Relaxed structures from a DFT study of P on Li's site in LiTaO3 (R3c)

They can include metastable forms and reference structures, such as a clean host or a free molecule. Learned potentials proposed many of the starting structures, and made any amorphous part.

A periodic cell (Li37O114PTa38, charge +2), relaxed in r2SCAN:
190
Lattice="7.706 10.3812 4.6005 12.8434 -1.483 -4.6005 -5.1374 11.8642 -4.6005" pbc="T T T"
O 8.38 8.91 -7.482
O 6.093 10.531 -7.482
O 8.64 11.702 -7.481
Li 5.128 8.899 -6.87
Li 10.275 8.891 -6.87
Li 7.709 13.352 -6.87
Ta 10.282 5.92 -6.173
Ta 2.553 10.378 -6.173
Ta 7.705 10.38 -6.222
Ta 10.279 14.843 -6.173
O 6.798 5.718 -5.261
O 11.93 5.708 -5.252
O 4.514 7.479 -5.272
O 1.545 9.058 -5.252
O 11.813 9.069 -5.272
O 1.909 11.918 -5.25
O 12.196 11.927 -5.261
O 4.12 13.498 -5.261
O 6.786 14.595 -5.272
O 11.933 14.631 -5.25
O 9.639 16.377 -5.252
O 12.188 2.974 -5.228
O 9.271 4.594 -5.25
O 9.631 7.445 -5.229
O 6.704 9.064 -5.23
O -0.952 10.202 -5.228
O 4.199 10.18 -5.229
O 9.346 10.174 -5.23
O 7.063 11.906 -5.23
O 9.283 13.518 -5.229
O 11.878 17.968 -5.228
Li 10.27 2.925 -4.619
Li 2.581 7.448 -4.59
Li 7.71 7.415 -4.575
Li 12.805 7.41 -4.59
Li -0.035 11.886 -4.619
Li 5.133 11.858 -4.576
Li 10.269 11.868 -4.576
Li 7.726 16.283 -4.59
Li 12.878 16.33 -4.619
Ta 10.231 -0.076 -3.882
Ta 7.704 4.446 -3.893
Ta 12.85 4.432 -3.893
Ta -0.02 8.898 -3.893
Ta 5.158 8.902 -3.902
Ta 10.258 8.915 -3.902
Ta 2.564 13.348 -3.893
Ta 7.696 13.325 -3.902
Ta 12.844 13.348 -3.893
Ta -2.615 13.421 -3.882
Ta 10.282 17.811 -3.893
Ta 15.497 17.797 -3.883
O 10.939 1.496 -3.005
O 8.711 3.1 -2.965
O 3.572 3.158 -2.968
O 11.194 4.225 -2.954
O 3.238 6.005 -2.955
O 11.279 7.58 -2.954
O 3.491 8.687 -2.953
O 13.727 8.701 -2.954
O 0.628 10.437 -2.955
O 16.026 10.414 -2.969
O -1.607 12.022 -3.005
O 0.896 13.15 -2.964
O 8.343 14.877 -2.954
O 13.507 14.893 -2.965
O 6.148 16.437 -2.954
O 11.291 16.482 -2.955
O 3.515 17.571 -2.968
O 13.782 17.625 -3.004
O 8.628 -0.193 -2.945
O 5.758 1.522 -2.935
O 13.864 3.117 -2.949
O 6.054 4.221 -2.942
O 8.345 5.963 -2.943
O 13.467 5.972 -2.947
O 1.005 7.595 -2.947
O 6.146 7.575 -2.931
O -1.666 8.679 -2.949
O 8.629 8.688 -2.926
O 5.776 10.427 -2.926
O 10.914 10.434 -2.931
O 3.558 12.035 -2.943
O 8.709 12.028 -2.926
O 13.865 12.032 -2.943
O 6.054 13.134 -2.93
O 11.21 13.146 -2.942
O 16.349 13.125 -2.934
O -1.915 14.868 -2.946
O 3.195 14.891 -2.943
O 1.006 16.497 -2.935
O 16.4 16.468 -2.946
O 8.642 17.576 -2.947
O 10.915 19.347 -2.949
Li 7.675 1.498 -2.264
Li 5.165 5.932 -2.292
Li 10.269 5.935 -2.35
Li 15.31 5.873 -2.296
Li -0.003 6.048 -2.296
Li 2.571 10.382 -2.349
Li 12.827 10.405 -2.291
Li 0.026 14.847 -2.264
Li 5.121 14.804 -2.291
Li 10.272 14.825 -2.35
Li 15.41 14.797 -2.264
Li 7.805 19.222 -2.296
Li 7.704 10.381 -2.2
Ta 0.102 3.141 -1.771
Ta 17.776 7.417 -1.77
Ta 5.236 20.585 -1.771
Ta 10.29 2.899 -1.655
Ta -0.068 11.882 -1.655
Ta 12.891 16.361 -1.655
Ta 5.112 2.956 -1.599
Ta 2.579 7.425 -1.605
Ta 7.706 7.424 -1.586
Ta 12.826 7.42 -1.605
Ta 15.431 11.848 -1.599
Ta 5.143 11.858 -1.586
Ta 10.265 11.861 -1.586
Ta 2.571 16.338 -1.599
Ta 7.708 16.297 -1.605
O 4.036 1.614 -0.702
O 1.636 2.755 -0.662
O 9.633 4.444 -0.659
O 1.559 6.098 -0.655
O 11.851 6.063 -0.66
O 9.376 7.165 -0.664
O 14.487 7.201 -0.656
O 1.892 8.949 -0.66
O 17.342 8.939 -0.662
O 4.083 10.542 -0.663
O 17.131 11.588 -0.702
O 1.599 11.679 -0.659
O 9.654 13.437 -0.664
O 11.882 15.019 -0.658
O 9.37 16.131 -0.66
O 7.068 17.845 -0.656
O 1.946 17.942 -0.703
O 4.134 19.45 -0.662
O 6.752 2.749 -0.645
O 4.486 4.496 -0.632
O 6.694 6.09 -0.635
O 4.214 7.234 -0.622
O 7.106 8.934 -0.605
O 12.176 8.931 -0.622
O 14.411 10.536 -0.632
O 9.257 10.587 -0.604
O 6.75 11.622 -0.605
O 11.926 11.652 -0.635
O 4.494 13.402 -0.635
O 14.79 13.372 -0.645
O 1.571 15.022 -0.644
O 6.724 14.978 -0.622
O 4.217 16.111 -0.632
Li 10.196 8.902 -0.128
Li 5.178 8.962 -0.128
Li 7.739 13.277 -0.129
Li 7.676 4.429 -0.003
Li 2.571 4.493 0.019
Li 15.369 8.88 0.019
Li 12.873 13.332 -0.002
Li 2.564 13.381 -0.002
Li 5.172 17.77 0.019
Ta 10.269 5.817 0.612
Ta 2.469 10.442 0.612
Ta 10.374 14.883 0.612
Ta 5.133 5.933 0.693
Ta 12.842 10.378 0.693
Ta 5.138 14.831 0.693
Ta 7.705 10.381 0.833
O 8.82 8.911 1.504
O 5.874 10.15 1.505
O 8.42 12.083 1.504
O 3.485 5.718 1.653
O 11.011 7.366 1.67
O 5.789 7.465 1.701
O 3.44 9.025 1.67
O 13.853 9.059 1.652
O 11.188 10.181 1.702
O 6.136 13.498 1.702
O 8.662 14.753 1.67
O 5.776 16.367 1.652
Li 7.725 7.335 2.201
Li 5.056 11.885 2.202
Li 10.331 11.922 2.201
P 7.704 10.381 3.348
O 6.927 9.086 3.881
O 9.215 10.356 3.881
O 6.971 11.702 3.881

A periodic cell (Li37O114PTa38, charge +3, atomic moments summing to 0.7 μB), relaxed in r2SCAN:
190
Lattice="7.706 10.3812 4.6005 12.8434 -1.483 -4.6005 -5.1374 11.8642 -4.6005" pbc="T T T"
O 8.376 8.9 -7.467
O 6.088 10.537 -7.468
O 8.648 11.701 -7.466
Li 5.126 8.899 -6.857
Li 10.274 8.886 -6.859
Li 7.711 13.349 -6.856
Ta 7.705 10.379 -6.208
Ta 10.292 5.908 -6.148
Ta 2.539 10.371 -6.148
Ta 10.281 14.855 -6.148
O 4.509 7.473 -5.256
O 11.818 9.065 -5.256
O 6.785 14.599 -5.256
O 12.193 2.958 -5.212
O 9.274 4.59 -5.222
O 6.796 5.714 -5.238
O 11.937 5.702 -5.23
O 9.637 7.437 -5.213
O 1.538 9.051 -5.229
O 6.698 9.066 -5.216
O -0.966 10.202 -5.212
O 4.19 10.176 -5.213
O 9.344 10.165 -5.216
O 1.906 11.913 -5.223
O 7.068 11.906 -5.216
O 12.197 11.925 -5.238
O 4.12 13.496 -5.238
O 9.284 13.524 -5.213
O 11.932 14.632 -5.222
O 9.638 16.383 -5.23
O 11.886 17.977 -5.211
Li 10.272 2.924 -4.6
Li 2.576 7.439 -4.575
Li 7.711 7.419 -4.572
Li 12.812 7.407 -4.576
Li -0.037 11.881 -4.599
Li 5.138 11.851 -4.58
Li 10.262 11.864 -4.572
Li 7.723 16.288 -4.575
Li 12.876 16.33 -4.6
Ta 10.198 -0.077 -3.85
Ta 7.701 4.433 -3.877
Ta 12.856 4.428 -3.872
Ta -0.025 8.891 -3.872
Ta 5.152 8.894 -3.889
Ta 10.265 8.91 -3.89
Ta 7.694 13.33 -3.889
Ta 12.854 13.349 -3.878
Ta 2.556 13.353 -3.877
Ta 10.28 17.815 -3.871
Ta -2.598 13.447 -3.849
Ta 15.512 17.766 -3.85
O 10.933 1.491 -2.983
O -1.608 12.026 -2.983
O 13.787 17.619 -2.982
O 8.604 -0.184 -2.917
O 5.75 1.518 -2.913
O 3.572 3.15 -2.948
O 8.708 3.096 -2.943
O 13.876 3.112 -2.936
O 6.052 4.217 -2.92
O 11.198 4.216 -2.939
O 3.227 5.994 -2.938
O 8.347 5.96 -2.919
O 13.474 5.964 -2.927
O 0.997 7.589 -2.927
O 6.143 7.569 -2.921
O 11.286 7.577 -2.937
O -1.675 8.668 -2.935
O 3.487 8.678 -2.937
O 8.63 8.68 -2.92
O 13.74 8.693 -2.937
O 0.619 10.434 -2.94
O 5.77 10.426 -2.92
O 10.918 10.431 -2.921
O 16.03 10.414 -2.948
O 3.555 12.031 -2.918
O 8.712 12.031 -2.92
O 13.867 12.03 -2.921
O 6.051 13.137 -2.919
O 11.209 13.145 -2.919
O 16.355 13.118 -2.912
O 0.895 13.15 -2.943
O -1.893 14.881 -2.918
O 3.193 14.89 -2.921
O 8.339 14.882 -2.938
O 13.508 14.89 -2.944
O 6.145 16.449 -2.937
O 16.402 16.439 -2.918
O 1.008 16.502 -2.913
O 11.294 16.486 -2.939
O 3.51 17.572 -2.947
O 8.642 17.583 -2.927
O 10.912 19.357 -2.935
Li 5.156 5.93 -2.272
Li 10.285 5.925 -2.347
Li 15.314 5.88 -2.277
Li 0.003 6.037 -2.277
Li 2.556 10.37 -2.347
Li 7.704 10.378 -2.307
Li 12.83 10.395 -2.273
Li 5.126 14.809 -2.272
Li 10.27 14.84 -2.348
Li 7.793 19.218 -2.277
Li 7.664 1.501 -2.24
Li 15.411 14.782 -2.24
Li 0.036 14.852 -2.24
Ta 0.107 3.137 -1.752
Ta 17.774 7.42 -1.751
Ta 5.232 20.579 -1.751
Ta 10.291 2.891 -1.642
Ta 5.106 2.955 -1.58
Ta 2.575 7.42 -1.589
Ta 7.713 7.401 -1.592
Ta 12.831 7.416 -1.59
Ta 15.432 11.84 -1.581
Ta -0.074 11.883 -1.642
Ta 5.121 11.859 -1.593
Ta 10.278 11.874 -1.592
Ta 2.575 16.34 -1.581
Ta 7.707 16.299 -1.589
Ta 12.895 16.363 -1.642
O 4.031 1.608 -0.682
O 17.136 11.584 -0.683
O 1.945 17.945 -0.682
O 1.636 2.746 -0.64
O 6.75 2.743 -0.625
O 9.623 4.448 -0.65
O 4.487 4.493 -0.607
O 1.554 6.088 -0.645
O 6.693 6.097 -0.616
O 11.843 6.068 -0.643
O 4.21 7.222 -0.609
O 9.363 7.183 -0.63
O 14.495 7.198 -0.645
O 7.081 8.943 -0.627
O 12.186 8.931 -0.608
O 17.347 8.94 -0.64
O 1.901 8.95 -0.643
O 4.108 10.54 -0.629
O 14.41 10.536 -0.607
O 9.259 10.557 -0.627
O 6.772 11.637 -0.627
O 11.918 11.644 -0.617
O 1.608 11.682 -0.65
O 4.502 13.395 -0.615
O 9.642 13.413 -0.63
O 14.794 13.369 -0.625
O 1.569 15.024 -0.625
O 6.718 14.984 -0.608
O 11.881 15.006 -0.65
O 4.216 16.107 -0.608
O 9.368 16.119 -0.643
O 7.064 17.851 -0.645
O 4.129 19.451 -0.639
Li 5.149 8.922 -0.118
Li 10.242 8.893 -0.118
Li 7.721 13.319 -0.119
Li 7.666 4.427 0.016
Li 2.571 4.5 0.037
Li 15.361 8.871 0.036
Li 12.877 13.321 0.015
Li 2.569 13.386 0.016
Li 5.181 17.763 0.036
Ta 10.257 5.806 0.618
Ta 2.468 10.454 0.619
Ta 10.387 14.875 0.619
Ta 5.13 5.931 0.716
Ta 7.704 10.379 0.688
Ta 12.842 10.374 0.715
Ta 5.139 14.831 0.716
O 8.734 8.985 1.6
O 5.982 10.184 1.601
O 8.397 11.968 1.599
O 3.489 5.732 1.679
O 10.978 7.389 1.67
O 5.792 7.485 1.706
O 3.477 9.038 1.67
O 13.837 9.053 1.678
O 11.167 10.17 1.707
O 6.153 13.482 1.707
O 8.656 14.709 1.67
O 5.787 16.353 1.678
Li 7.714 7.333 2.217
Li 5.061 11.892 2.217
Li 10.337 11.91 2.217
P 7.704 10.379 3.507
O 6.934 9.088 3.929
O 9.207 10.358 3.929
O 6.971 11.691 3.929

A periodic cell (Li37O114PTa38, charge +4), relaxed in r2SCAN:
190
Lattice="7.706 10.3812 4.6005 12.8434 -1.483 -4.6005 -5.1374 11.8642 -4.6005" pbc="T T T"
P 7.707 10.38 -8.906
O 8.284 9.133 -7.757
O 6.337 10.504 -7.757
O 8.498 11.503 -7.757
Li 5.133 8.883 -6.9
Li 10.291 8.899 -6.898
Li 7.697 13.358 -6.897
Ta 10.301 5.937 -6.165
Ta 2.563 10.354 -6.164
Ta 10.257 14.847 -6.165
Ta 7.707 10.38 -6.055
O 9.623 7.489 -5.253
O 6.72 9.021 -5.257
O 4.245 10.166 -5.253
O 9.377 10.205 -5.258
O 7.024 11.914 -5.257
O 9.253 13.486 -5.252
O 12.208 2.924 -5.199
O 9.261 4.622 -5.23
O 6.783 5.711 -5.227
O 11.922 5.706 -5.215
O 4.492 7.468 -5.234
O 1.551 9.067 -5.215
O 11.836 9.052 -5.234
O -1.001 10.21 -5.198
O 1.943 11.913 -5.231
O 12.213 11.915 -5.228
O 4.125 13.515 -5.227
O 6.792 14.62 -5.235
O 11.917 14.605 -5.231
O 9.648 16.368 -5.215
O 11.914 18.007 -5.197
Li 10.29 3.007 -4.596
Li 2.558 7.414 -4.563
Li 7.715 7.384 -4.55
Li 12.849 7.403 -4.563
Li 0.03 11.829 -4.597
Li 10.297 11.884 -4.55
Li 7.713 16.321 -4.563
Li 12.801 16.304 -4.597
Li 5.108 11.87 -4.55
Ta 10.192 0.072 -3.953
Ta -2.463 13.38 -3.954
Ta 15.39 17.687 -3.953
Ta 7.726 4.441 -3.887
Ta 12.849 4.429 -3.869
Ta -0.018 8.901 -3.869
Ta 5.105 8.885 -3.868
Ta 10.301 8.874 -3.869
Ta 2.553 13.332 -3.887
Ta 7.713 13.379 -3.868
Ta 12.84 13.367 -3.887
Ta 10.288 17.808 -3.869
O 8.689 -0.209 -2.907
O 5.772 1.524 -2.918
O 10.948 1.503 -2.937
O 3.584 3.139 -2.938
O 8.718 3.106 -2.937
O 13.863 3.106 -2.928
O 6.06 4.232 -2.909
O 11.191 4.22 -2.942
O 3.206 5.987 -2.923
O 8.351 5.968 -2.927
O 13.481 5.954 -2.912
O 0.987 7.592 -2.912
O 6.142 7.575 -2.94
O 11.284 7.562 -2.921
O -1.672 8.686 -2.929
O 3.478 8.691 -2.921
O 8.633 8.685 -2.944
O 13.762 8.68 -2.922
O 0.63 10.443 -2.942
O 5.775 10.426 -2.945
O 10.919 10.428 -2.94
O 16.038 10.431 -2.938
O -1.602 12.012 -2.937
O 3.564 12.028 -2.927
O 8.712 12.03 -2.945
O 13.854 12.028 -2.909
O 0.901 13.141 -2.937
O 6.059 13.138 -2.939
O 11.205 13.144 -2.926
O 16.343 13.133 -2.917
O -1.955 14.824 -2.908
O 3.206 14.88 -2.909
O 8.359 14.887 -2.921
O 13.5 14.893 -2.938
O 1.005 16.484 -2.918
O 6.152 16.474 -2.922
O 11.299 16.478 -2.941
O 16.386 16.526 -2.908
O 3.498 17.571 -2.937
O 8.652 17.594 -2.911
O 13.774 17.626 -2.937
O 10.929 19.349 -2.929
Li 0.002 5.942 -2.277
Li 5.143 5.949 -2.267
Li 10.279 5.918 -2.286
Li 15.402 5.926 -2.278
Li 2.556 10.382 -2.286
Li 7.706 10.38 -2.285
Li 12.825 10.375 -2.268
Li 5.15 14.814 -2.267
Li 10.284 14.838 -2.286
Li 7.715 19.271 -2.277
Li 7.691 1.487 -2.243
Li 0.013 14.838 -2.243
Li 15.414 14.813 -2.243
Ta 0.074 2.982 -1.651
Ta 17.93 7.468 -1.651
Ta 5.117 20.689 -1.651
Ta 10.284 2.943 -1.592
Ta 5.156 3.002 -1.614
Ta 2.561 7.399 -1.57
Ta 7.708 7.415 -1.596
Ta 12.861 7.413 -1.57
Ta -0.022 11.866 -1.593
Ta 5.139 11.86 -1.596
Ta 10.274 11.863 -1.596
Ta 15.371 11.86 -1.615
Ta 2.593 16.278 -1.615
Ta 7.699 16.326 -1.57
Ta 12.858 16.33 -1.593
O 4.085 1.57 -0.677
O 7.061 8.947 -0.65
O 17.148 11.648 -0.678
O 6.788 11.656 -0.651
O 1.888 17.923 -0.678
O 1.677 2.742 -0.639
O 6.763 2.748 -0.619
O 4.494 4.477 -0.599
O 9.638 4.484 -0.628
O 1.543 6.077 -0.636
O 6.688 6.106 -0.623
O 11.849 6.094 -0.609
O 4.201 7.209 -0.598
O 9.351 7.195 -0.624
O 14.516 7.193 -0.636
O 1.923 8.936 -0.61
O 12.207 8.93 -0.598
O 17.337 8.979 -0.64
O 4.126 10.548 -0.624
O 9.272 10.538 -0.649
O 14.426 10.549 -0.598
O 11.918 11.635 -0.623
O 1.635 11.656 -0.628
O 4.515 13.4 -0.624
O 9.644 13.397 -0.624
O 14.789 13.379 -0.619
O 1.569 15.014 -0.619
O 6.713 15.002 -0.597
O 11.848 15.001 -0.627
O 4.201 16.114 -0.599
O 9.348 16.111 -0.61
O 7.063 17.87 -0.636
O 4.106 19.422 -0.639
O 1.487 -0.034 -0.526
O 19.835 10.2 -0.527
O 1.798 20.974 -0.527
Li 2.565 4.478 0.026
Li 7.69 4.451 0.004
Li 5.146 8.92 -0.033
Li 10.25 8.892 -0.034
Li 15.388 8.877 0.026
Li 7.723 13.326 -0.033
Li 12.848 13.329 0.003
Li 2.581 13.358 0.003
Li 5.167 17.782 0.026
Ta 5.145 5.942 0.732
Ta 10.271 5.886 0.677
Ta 2.533 10.406 0.677
Ta 7.706 10.38 0.68
Ta 12.831 10.38 0.732
Ta 5.144 14.816 0.733
Ta 10.316 14.847 0.677
O 8.702 9.041 1.63
O 6.049 10.189 1.631
O 8.369 11.912 1.629
O 3.492 5.704 1.685
O 5.811 7.474 1.725
O 10.889 7.459 1.708
O 3.586 9.085 1.708
O 13.864 9.069 1.685
O 11.171 10.192 1.725
O 6.137 13.474 1.725
O 8.645 14.597 1.708
O 5.764 16.368 1.684
Li 7.748 7.371 2.129
Li 5.079 11.847 2.136
Li 10.291 11.919 2.121

A periodic cell (Li15O48PTa16, charge +2), relaxed in r2SCAN:
80
Lattice="5.1374 -8.8982 0 -5.1374 -8.8982 0 -5.1374 -2.9661 -9.201" pbc="T T T"
Li -2.67 -16.315 -9.138
Li -7.654 -16.229 -9.138
Li -5.078 -11.95 -9.142
P 0.003 -11.865 -8.708
Ta -5.213 -6.095 -8.55
Ta -5.141 -14.83 -8.459
Ta -7.531 -10.369 -8.549
Ta -2.67 -10.239 -8.546
O -4.293 -19.644 -7.693
O -1.389 -11.692 -7.686
O -4.59 -4.257 -7.691
O -4.124 -16.157 -7.506
O -6.795 -15.038 -7.507
O -1.644 -15.048 -7.472
O -4.489 -13.285 -7.511
O -6.692 -11.696 -7.47
O -4.194 -10.589 -7.48
O -7.071 -8.864 -7.486
O -1.929 -8.842 -7.48
O -4.141 -7.24 -7.482
Li -5.147 -17.763 -6.908
Li -2.589 -13.374 -6.91
Li -7.678 -13.349 -6.906
Li -5.135 -8.899 -6.738
Ta -2.583 -16.327 -6.146
Ta -5.121 -11.877 -6.143
Ta -2.571 -7.401 -6.145
Ta 0 -11.868 -5.987
O -3.603 -17.678 -5.236
O -3.222 -14.788 -5.19
O -6.125 -13.193 -5.183
O -0.984 -13.233 -5.215
O -3.443 -12.077 -5.227
O -5.744 -10.337 -5.19
O -0.692 -10.329 -5.218
O -3.581 -8.706 -5.186
O -6.083 -7.645 -5.183
O -0.925 -7.608 -5.184
O -3.23 -5.836 -5.237
O -3.458 -3.134 -5.221
Li -5.138 -14.831 -4.671
Li -7.653 -10.351 -4.536
Li -2.621 -10.354 -4.531
Li -5.133 -5.991 -4.534
Ta -2.591 -13.36 -3.858
Ta 0.001 -8.877 -3.861
Ta -2.554 -4.463 -3.859
Ta -5.14 -8.899 -3.834
O -1.653 -18.022 -2.897
O -1.562 -14.653 -2.924
O -4.245 -13.519 -2.895
O 0.926 -13.524 -2.919
O -1.903 -11.832 -2.923
O -4.112 -10.212 -2.894
O 0.979 -10.228 -2.917
O -1.634 -9.116 -2.925
O 0.687 -7.36 -2.899
O -4.505 -7.347 -2.903
O -1.582 -5.812 -2.897
O -1.937 -2.919 -2.934
Li -2.492 -16.329 -2.297
Li -5.162 -11.786 -2.306
Li -2.619 -7.47 -2.31
Li 0.002 -11.864 -2.194
Ta 0 -5.934 -1.666
Ta 0.021 -14.791 -1.578
Ta -2.539 -10.425 -1.579
Ta 2.52 -10.391 -1.58
O -1.11 -15.982 -0.623
O -0.629 -13.266 -0.613
O -3.599 -11.694 -0.596
O 1.534 -11.711 -0.61
O -0.9 -10.608 -0.606
O -3.013 -8.846 -0.619
O 1.956 -8.831 -0.598
O -0.904 -7.275 -0.585
O -3.484 -6.167 -0.596
O 1.608 -6.049 -0.581
O -0.709 -4.477 -0.588
O -1.016 -1.866 -0.618

A periodic cell (Li15O48PTa16, charge +3, net moment 1 μB), relaxed in HSE06:
80
Lattice="5.1374 -8.8982 0 -5.1374 -8.8982 0 -5.1374 -2.9661 -9.201" pbc="T T T"
Li -5.209 -11.855 -9.187
Li -2.54 -7.482 -9.186
Li -7.658 -7.356 -9.188
Ta -5.138 -14.83 -8.439
Ta -2.624 -10.434 -8.408
Ta -7.725 -10.31 -8.408
Ta -5.067 -5.955 -8.41
O -4.121 -16.134 -7.499
O -6.776 -15.058 -7.503
O -1.623 -15.038 -7.544
O -4.513 -13.294 -7.505
O -6.715 -11.683 -7.539
O -4.221 -10.581 -7.484
O -7.053 -8.85 -7.483
O -1.934 -8.869 -7.547
O -4.139 -7.262 -7.483
O -4.169 -19.457 -7.405
O -1.616 -11.68 -7.403
O -4.49 -4.451 -7.413
Li -2.563 -13.359 -6.91
Li -7.699 -13.339 -6.915
Li -0.011 -8.9 -6.906
Li -5.137 -8.901 -6.801
Ta -2.575 -16.314 -6.168
Ta -5.135 -11.874 -6.169
Ta -0.001 -11.87 -6.176
Ta -2.564 -7.415 -6.17
O -3.582 -17.589 -5.179
O -3.207 -14.788 -5.201
O -6.137 -13.181 -5.2
O -0.997 -13.181 -5.161
O -3.527 -12.104 -5.175
O -5.761 -10.33 -5.216
O -0.637 -10.339 -5.165
O -3.582 -8.724 -5.214
O -6.067 -7.637 -5.21
O -0.932 -7.623 -5.197
O -3.163 -5.899 -5.181
O -3.502 -3.172 -5.156
Li -2.595 -10.406 -4.712
Li -7.71 -10.347 -4.71
Li -5.102 -5.946 -4.707
Li 0.001 -5.935 -4.513
Ta -2.572 -13.439 -3.911
Ta -5.139 -8.9 -3.875
Ta -0.079 -8.856 -3.911
Ta -2.494 -4.408 -3.913
O -1.697 -17.994 -2.952
O -4.174 -13.607 -2.889
O 0.954 -13.512 -2.882
O -1.897 -11.868 -2.885
O -4.115 -10.267 -2.947
O 0.946 -10.217 -2.881
O 0.575 -7.372 -2.893
O -4.462 -7.33 -2.949
O -1.543 -5.706 -2.884
O -1.908 -2.902 -2.854
O -1.562 -14.692 -2.848
O -1.665 -9.098 -2.847
Li 0.001 -11.867 -2.316
Li 2.468 -7.395 -2.341
Li -2.499 -7.341 -2.341
Li 0.027 -3.066 -2.34
Ta 0.102 -14.696 -1.687
Ta -2.502 -10.543 -1.69
Ta 2.401 -10.364 -1.69
Ta 0 -5.936 -1.536
P -5.136 -8.898 -1.07
O -0.728 -16.487 -0.625
O -0.618 -13.332 -0.594
O -3.58 -11.677 -0.598
O 1.583 -11.664 -0.593
O -0.964 -10.592 -0.591
O -3.64 -8.921 -0.625
O 1.965 -8.85 -0.606
O -1.081 -7.244 -0.62
O -3.51 -6.164 -0.596
O 1.674 -6.211 -0.617
O -0.593 -4.333 -0.627
O -0.768 -1.287 -0.627

A periodic cell (Li15O48PTa16, charge +3, net moment 1 μB), relaxed in DD-RSH-CAM:
80
Lattice="5.1374 -8.8982 0 -5.1374 -8.8982 0 -5.1374 -2.9661 -9.201" pbc="T T T"
Li -5.22 -11.856 -9.195
Li -2.533 -7.49 -9.195
Li -7.655 -7.347 -9.197
Ta -5.138 -14.83 -8.444
Ta -2.631 -10.439 -8.398
Ta -7.727 -10.302 -8.398
Ta -5.06 -5.958 -8.401
O -4.11 -16.112 -7.494
O -6.764 -15.077 -7.498
O -1.613 -15.05 -7.544
O -4.537 -13.295 -7.5
O -6.71 -11.667 -7.539
O -4.215 -10.598 -7.479
O -1.95 -8.873 -7.547
O -7.07 -8.848 -7.478
O -4.128 -7.248 -7.478
O -4.162 -19.468 -7.398
O -1.61 -11.668 -7.396
O -4.503 -4.453 -7.405
Li -2.564 -13.359 -6.922
Li -7.699 -13.339 -6.926
Li -0.011 -8.9 -6.918
Li -5.137 -8.9 -6.805
Ta -2.573 -16.314 -6.165
Ta -5.137 -11.872 -6.165
Ta -0.001 -11.869 -6.171
Ta -2.565 -7.416 -6.167
O -3.59 -17.572 -5.178
O -3.186 -14.788 -5.196
O -6.147 -13.164 -5.195
O -1.004 -13.164 -5.155
O -3.537 -12.119 -5.174
O -5.746 -10.332 -5.214
O -0.62 -10.341 -5.159
O -3.588 -8.711 -5.212
O -6.076 -7.648 -5.208
O -0.942 -7.641 -5.192
O -3.145 -5.899 -5.18
O -3.512 -3.186 -5.151
Li -2.595 -10.409 -4.731
Li -7.713 -10.345 -4.729
Li -5.1 -5.944 -4.726
Li 0.002 -5.935 -4.519
Ta -2.569 -13.438 -3.911
Ta -5.139 -8.9 -3.875
Ta -0.079 -8.858 -3.911
Ta -2.495 -4.406 -3.913
O -1.694 -18.009 -2.952
O -4.165 -13.622 -2.887
O 0.965 -13.524 -2.88
O -1.914 -11.871 -2.883
O -4.103 -10.257 -2.948
O 0.952 -10.199 -2.879
O 0.558 -7.373 -2.891
O -4.476 -7.326 -2.949
O -1.534 -5.691 -2.883
O -1.554 -14.676 -2.844
O -1.657 -9.112 -2.844
O -1.924 -2.903 -2.849
Li -5.11 -11.97 -2.354
Li 2.465 -7.392 -2.355
Li -2.494 -7.338 -2.355
Li 0 -11.866 -2.333
Ta 0.113 -14.695 -1.692
Ta -2.506 -10.552 -1.695
Ta 2.395 -10.355 -1.695
Ta 0 -5.936 -1.533
P -5.136 -8.9 -1.05
O -0.721 -16.492 -0.626
O -0.597 -13.338 -0.593
O -3.59 -11.664 -0.594
O 1.577 -11.643 -0.59
O -0.98 -10.608 -0.588
O -3.645 -8.925 -0.626
O 1.981 -8.847 -0.602
O -1.091 -7.227 -0.615
O -3.516 -6.179 -0.593
O 1.665 -6.228 -0.612
O -0.575 -4.334 -0.623
O -0.769 -1.28 -0.627

A periodic cell (Li15O48PTa16, charge +4), relaxed in HSE06:
80
Lattice="5.1374 -8.8982 0 -5.1374 -8.8982 0 -5.1374 -2.9661 -9.201" pbc="T T T"
Li -2.653 -16.271 -9.187
Li -7.663 -16.245 -9.184
Li -5.131 -11.924 -9.189
P -0.01 -11.848 -8.835
Ta -5.153 -14.814 -8.464
Ta -7.614 -10.351 -8.511
Ta -2.649 -10.283 -8.505
Ta -5.188 -6.015 -8.51
O -4.351 -19.643 -7.694
O -1.371 -11.708 -7.694
O -4.594 -4.194 -7.694
O -4.137 -16.115 -7.499
O -6.786 -15.036 -7.501
O -1.658 -15.035 -7.506
O -4.526 -13.278 -7.508
O -6.708 -11.68 -7.502
O -4.135 -10.603 -7.463
O -7.152 -8.902 -7.464
O -1.946 -8.826 -7.511
O -4.163 -7.146 -7.47
Li -2.594 -13.35 -6.959
Li -5.159 -17.756 -6.949
Li -7.693 -13.332 -6.948
Li -5.149 -8.884 -6.746
Ta -2.62 -16.3 -6.148
Ta -5.131 -11.887 -6.145
Ta -2.565 -7.366 -6.145
Ta -0.015 -11.85 -5.992
O -3.645 -17.612 -5.195
O -0.979 -13.206 -5.163
O -3.486 -12.111 -5.187
O -5.743 -10.323 -5.233
O -0.706 -10.333 -5.167
O -3.601 -8.675 -5.229
O -6.104 -7.641 -5.227
O -3.188 -5.82 -5.195
O -3.495 -3.106 -5.163
O -3.213 -14.79 -5.148
O -6.143 -13.148 -5.147
O -0.964 -7.607 -5.144
Li -2.529 -19.185 -4.603
Li -5.151 -14.816 -4.627
Li -2.679 -10.359 -4.603
Li -5.108 -6.003 -4.591
Ta -5.156 -8.884 -3.89
Ta -2.581 -13.393 -3.845
Ta -0.062 -8.858 -3.845
Ta -2.54 -4.404 -3.84
O -1.668 -18.001 -2.952
O -4.518 -7.336 -2.953
O -4.213 -13.57 -2.869
O -4.13 -10.198 -2.948
O 0.592 -7.349 -2.87
O -1.564 -5.723 -2.865
O -1.586 -14.675 -2.819
O 0.948 -13.565 -2.844
O -1.979 -11.825 -2.845
O 0.991 -10.156 -2.843
O -1.671 -9.075 -2.819
O -1.918 -2.895 -2.824
Li -2.604 -7.357 -2.464
Li -2.615 -16.335 -2.432
Li -5.102 -11.85 -2.448
Li -0.012 -11.85 -2.211
Ta 0.071 -14.821 -1.604
Ta -2.623 -10.443 -1.613
Ta 2.514 -10.292 -1.607
Ta -0.013 -5.917 -1.609
O -0.591 -13.349 -0.578
O -3.648 -11.693 -0.618
O 1.583 -11.597 -0.573
O -1.025 -10.592 -0.574
O 1.943 -8.769 -0.627
O -1.023 -7.273 -0.604
O -3.465 -6.173 -0.617
O 1.662 -6.115 -0.602
O -0.681 -4.361 -0.606
O -0.714 -16.469 -0.46
O -3.666 -8.927 -0.458
O -0.797 -1.248 -0.459
